Relaxed structures: Ba3SiO5

In Ba3SiO5, one Si atom in 4 was replaced by Ni or Zn. All runs used one cell of 36 atoms, in which the atoms and the lattice relaxed.

Ni substituting for Si in Ba3SiO5 (I4/mcm), 1 in 4, spin-polarized, relaxed in r2SCAN:
{"group": "P-42m", "cell": {"a": 7.285, "c": 11.375}, "sites": [["Ba", "2e", 0, 0.5, 0], ["Ba", "2f", 0, 0.5, 0.5], ["Ba", "4n", 0.1812, 0.1812, 0.7495], ["Ba", "4n", 0.3205, 0.3205, 0.2464], ["Ni", "1c", 0, 0, 0.5], ["O", "4m", 0, 0.5, 0.2477], ["O", "4n", 0.1272, 0.1272, 0.0869], ["O", "4n", 0.1372, 0.1372, 0.4026], ["O", "4n", 0.3723, 0.3723, 0.9137], ["O", "4n", 0.3724, 0.3724, 0.5868], ["Si", "1a", 0, 0, 0], ["Si", "1b", 0.5, 0.5, 0.5], ["Si", "1d", 0.5, 0.5, 0]]}

Ni substituting for Si in Ba3SiO5 (I4/mcm), 1 in 4, spin-polarized, relaxed in PBEsol:
{"group": "P-42m", "cell": {"a": 7.201, "c": 11.312}, "sites": [["Ba", "2e", 0, 0.5, 0], ["Ba", "2f", 0, 0.5, 0.5], ["Ba", "4n", 0.1798, 0.1798, 0.7485], ["Ba", "4n", 0.321, 0.321, 0.2466], ["Ni", "1c", 0, 0, 0.5], ["O", "4m", 0, 0.5, 0.2482], ["O", "4n", 0.1291, 0.1291, 0.0879], ["O", "4n", 0.1396, 0.1396, 0.4018], ["O", "4n", 0.3703, 0.3703, 0.9127], ["O", "4n", 0.3708, 0.3708, 0.5881], ["Si", "1a", 0, 0, 0], ["Si", "1b", 0.5, 0.5, 0.5], ["Si", "1d", 0.5, 0.5, 0]]}

Ni substituting for Si in Ba3SiO5 (I4/mcm), 1 in 4, spin-polarized, relaxed in r2SCAN+rVV10:
{"group": "P-42m", "cell": {"a": 7.237, "c": 11.345}, "sites": [["Ba", "2e", 0, 0.5, 0], ["Ba", "2f", 0, 0.5, 0.5], ["Ba", "4n", 0.1802, 0.1802, 0.7493], ["Ba", "4n", 0.3215, 0.3215, 0.2464], ["Ni", "1c", 0, 0, 0.5], ["O", "4m", 0, 0.5, 0.2477], ["O", "4n", 0.128, 0.128, 0.087], ["O", "4n", 0.1382, 0.1382, 0.4026], ["O", "4n", 0.3714, 0.3714, 0.9137], ["O", "4n", 0.3716, 0.3716, 0.5869], ["Si", "1a", 0, 0, 0], ["Si", "1b", 0.5, 0.5, 0.5], ["Si", "1d", 0.5, 0.5, 0]]}

Ni substituting for Si in Ba3SiO5 (I4/mcm), 1 in 4, spin-polarized, relaxed in HSE06:
{"group": "P-42m", "cell": {"a": 7.3, "c": 11.335}, "sites": [["Ba", "2e", 0, 0.5, 0], ["Ba", "2f", 0, 0.5, 0.5], ["Ba", "4n", 0.1829, 0.1829, 0.7508], ["Ba", "4n", 0.3191, 0.3191, 0.2462], ["Ni", "1c", 0, 0, 0.5], ["O", "4m", 0, 0.5, 0.2479], ["O", "4n", 0.1268, 0.1268, 0.087], ["O", "4n", 0.1353, 0.1353, 0.4035], ["O", "4n", 0.3728, 0.3728, 0.5869], ["O", "4n", 0.373, 0.373, 0.9133], ["Si", "1a", 0, 0, 0], ["Si", "1b", 0.5, 0.5, 0.5], ["Si", "1d", 0.5, 0.5, 0]]}

Zn substituting for Si in Ba3SiO5 (I4/mcm), 1 in 4, spin-polarized, relaxed in r2SCAN:
{"group": "P-42m", "cell": {"a": 7.254, "c": 11.5}, "sites": [["Ba", "2e", 0, 0.5, 0], ["Ba", "2f", 0, 0.5, 0.5], ["Ba", "4n", 0.179, 0.179, 0.7488], ["Ba", "4n", 0.3217, 0.3217, 0.246], ["O", "4m", 0, 0.5, 0.2471], ["O", "4n", 0.1279, 0.1279, 0.086], ["O", "4n", 0.1372, 0.1372, 0.3906], ["O", "4n", 0.3718, 0.3718, 0.9145], ["O", "4n", 0.3718, 0.3718, 0.5861], ["Si", "1a", 0, 0, 0], ["Si", "1b", 0.5, 0.5, 0.5], ["Si", "1d", 0.5, 0.5, 0], ["Zn", "1c", 0, 0, 0.5]]}

Zn substituting for Si in Ba3SiO5 (I4/mcm), 1 in 4, spin-polarized, relaxed in PBEsol:
{"group": "P-42m", "cell": {"a": 7.169, "c": 11.436}, "sites": [["Ba", "2e", 0, 0.5, 0], ["Ba", "2f", 0, 0.5, 0.5], ["Ba", "4n", 0.1775, 0.1775, 0.7474], ["Ba", "4n", 0.3222, 0.3222, 0.2462], ["O", "4m", 0, 0.5, 0.2469], ["O", "4n", 0.1297, 0.1297, 0.0871], ["O", "4n", 0.14, 0.14, 0.39], ["O", "4n", 0.3697, 0.3697, 0.9136], ["O", "4n", 0.3701, 0.3701, 0.5873], ["Si", "1a", 0, 0, 0], ["Si", "1b", 0.5, 0.5, 0.5], ["Si", "1d", 0.5, 0.5, 0], ["Zn", "1c", 0, 0, 0.5]]}

Zn substituting for Si in Ba3SiO5 (I4/mcm), 1 in 4, spin-polarized, relaxed in r2SCAN+rVV10:
{"group": "P-42m", "cell": {"a": 7.207, "c": 11.462}, "sites": [["Ba", "2e", 0, 0.5, 0], ["Ba", "2f", 0, 0.5, 0.5], ["Ba", "4n", 0.1783, 0.1783, 0.7485], ["Ba", "4n", 0.3229, 0.3229, 0.2462], ["O", "4m", 0, 0.5, 0.2471], ["O", "4n", 0.1287, 0.1287, 0.0862], ["O", "4n", 0.1385, 0.1385, 0.391], ["O", "4n", 0.3709, 0.3709, 0.9145], ["O", "4n", 0.3711, 0.3711, 0.5863], ["Si", "1a", 0, 0, 0], ["Si", "1b", 0.5, 0.5, 0.5], ["Si", "1d", 0.5, 0.5, 0], ["Zn", "1c", 0, 0, 0.5]]}

Zn substituting for Si in Ba3SiO5 (I4/mcm), 1 in 4, spin-polarized, relaxed in HSE06:
{"group": "P-42m", "cell": {"a": 7.27, "c": 11.558}, "sites": [["Ba", "2e", 0, 0.5, 0], ["Ba", "2f", 0, 0.5, 0.5], ["Ba", "4n", 0.1831, 0.1831, 0.7548], ["Ba", "4n", 0.3192, 0.3192, 0.2437], ["O", "4m", 0, 0.5, 0.2478], ["O", "4n", 0.1264, 0.1264, 0.3841], ["O", "4n", 0.1279, 0.1279, 0.0848], ["O", "4n", 0.3708, 0.3708, 0.5839], ["O", "4n", 0.373, 0.373, 0.9146], ["Si", "1a", 0, 0, 0], ["Si", "1b", 0.5, 0.5, 0.5], ["Si", "1d", 0.5, 0.5, 0], ["Zn", "1c", 0, 0, 0.5]]}
